Relaxed structures: ZrVF6

In ZrVF6, every V atom was replaced by Nb or Ta. Each began in the structure of ZrVF6, and the atoms and the lattice relaxed within its symmetry.

ZrVF6 (Fm-3m), spin-polarized, relaxed in r2SCAN (VASP):
{"group": "Fm-3m", "cell": {"a": 8.147}, "sites": [["F", "24e", 0, 0, 0.2478], ["V", "4b", 0, 0, 0.5], ["Zr", "4a", 0, 0, 0]]}

ZrVF6 (Fm-3m), spin-polarized, relaxed in PBE+U (GPAW):
{"group": "Fm-3m", "cell": {"a": 8.267}, "sites": [["F", "24e", 0, 0, 0.244], ["V", "4b", 0, 0, 0.5], ["Zr", "4a", 0, 0, 0]]}

ZrNbF6 (Fm-3m), relaxed in PBE+U (GPAW):
{"group": "Fm-3m", "cell": {"a": 8.333}, "sites": [["F", "24e", 0, 0, 0.2488], ["Nb", "4b", 0, 0, 0.5], ["Zr", "4a", 0, 0, 0]]}

ZrTaF6 (Fm-3m), unstable to distortion according to a learned potential, relaxed in r2SCAN (VASP):
{"group": "Fm-3m", "cell": {"a": 8.301}, "sites": [["F", "24e", 0, 0, 0.2529], ["Ta", "4b", 0, 0, 0.5], ["Zr", "4a", 0, 0, 0]]}

ZrTaF6 (Fm-3m), unstable to distortion according to a learned potential, relaxed in PBE+U (GPAW):
{"group": "Fm-3m", "cell": {"a": 8.34}, "sites": [["F", "24e", 0, 0, 0.2523], ["Ta", "4b", 0, 0, 0.5], ["Zr", "4a", 0, 0, 0]]}

ZrNbF6 (Fm-3m), held on the lattice of ZrVF6, relaxed in r2SCAN (VASP):
{"group": "Fm-3m", "cell": {"a": 8.147}, "sites": [["F", "24e", 0, 0, 0.2494], ["Nb", "4b", 0, 0, 0.5], ["Zr", "4a", 0, 0, 0]]}

ZrNbF6 (Fm-3m), held on the lattice of ZrVF6, relaxed in PBE (Quantum ESPRESSO):
{"group": "Fm-3m", "cell": {"a": 8.185}, "sites": [["F", "24e", 0, 0, 0.2496], ["Nb", "4b", 0, 0, 0.5], ["Zr", "4a", 0, 0, 0]]}

ZrNbF6 (Fm-3m), held on the lattice of ZrVF6, relaxed in PBE+U (GPAW):
{"group": "Fm-3m", "cell": {"a": 8.266}, "sites": [["F", "24e", 0, 0, 0.2491], ["Nb", "4b", 0, 0, 0.5], ["Zr", "4a", 0, 0, 0]]}
